ZnVCrO4 (Imma)

The starting structure is that of MgVCrO4 (Imma), with Mg replaced by Zn.

Method
VASP relaxed the atoms and the lattice in PBE+U, with PBE PAW potentials (O, V_pv, Cr_pv, Zn), a 520 eV cutoff, Gaussian smearing of 0.05 eV, U = 3.25 eV on V d, U = 3.7 eV on Cr d and 5×5×5 k-points along the computed cell's own vectors. r2SCAN was run once at that geometry, with no U, from the same starting spins. Its potential for Cr has the 3p shell in the core. The spins are collinear and spin–orbit coupling is left out, so no moment has an orbital part. An atom's moment is the part within a sphere round it, so the atoms' moments needn't add up to the cell's. In a test, such moments on V to Ni lay typically 0.2 to 0.4 μB from measured ordered moments. In a test, a search of spin orders like the one below ended with antiparallel spins for three in four known antiferromagnets, and with parallel ones for seven in eight ferromagnets.

Computing times, on virtual CPUs of a shared Intel Xeon server
Method | k-points | Work | Runs | Total CPU time
PBE+U (VASP) | 5×5×5 | 1 cell of 14 atoms, relaxed | 8 | 5.1 h
r2SCAN (VASP) | 5×5×5 | 1 cell of 14 atoms, fixed geometry | 1 | 88 min
A total includes any relaxation, mostly from another method's geometry, and further runs for band edges, spin states, other properties or references, whose cells and meshes can differ.

The PBE+U formation energy is against the pure elements, each relaxed by the same method but with no U on V or Cr. It includes the fitted corrections of Wang et al. (2021) that the Materials Project uses: −0.687 eV for each O, −1.700 eV for each V and −1.999 eV for each Cr. In a test on known compounds, such values lay typically 0.05 eV per atom from measured enthalpies, and over 0.18 in one case of ten. It doesn't show whether the crystal is stable against other compounds.

Structure
The crystal is orthorhombic (Imma). Its 14-atom cell in fractional coordinates:
a, b, c = 6.026, 6.026, 6.026 Å; α, β, γ = 119.99°, 119.9°, 90.1°
O 0.761 0.239 0.978
O 0.761 0.783 0.522
O 0.239 0.761 0.022
O 0.239 0.217 0.478
O 0.7555 0.2372 0.5184
O 0.2188 0.2372 0.9816
O 0.2445 0.7628 0.4816
O 0.7812 0.7628 0.0184
V 0 0 0.5
V 0 0.5 0
Cr 0 0 0
Cr 0.5 0 0.5
Zn 0.6227 0.3727 0.25
Zn 0.3773 0.6273 0.75

Spin moments in μB, in the same order of atoms:
PBE+U: 0.01 −0.01 0.01 −0.01 0.01 −0.01 0.01 −0.01 1.86 −1.86 2.93 −2.93 0.00 0.00
r2SCAN: 0.01 −0.01 0.01 −0.01 0.00 0.00 0.00 0.00 1.80 −1.80 2.85 −2.85 0.00 0.00

Results
Property | Method and value
Net spin moment of the 14-atom cell | PBE+U gives 0.00 μB, r2SCAN gives 0.00 μB
Formation energy | PBE+U gives −2.312 eV/atom
Volume | PBE+U gives 11.06 Å³ per atom

In PBE+U the state given has antiparallel spins that cancel, and a gap at the computed k-points. Its spins started with sizes of 3 μB on V and 4 μB on Cr. The crystal was first relaxed from a start with parallel spins, and two other patterns of signs were then tried at that geometry. The lower lay 186 meV per atom of Cr or V below the first state, so it was relaxed in its turn and is the one given. The first had parallel spins, with a net moment of 10.00 μB for this cell. An order that wasn't tried may lie lower. The relaxation kept the symmetry of the atoms and their starting spins. Any distortions of under 0.02 Å were then averaged out.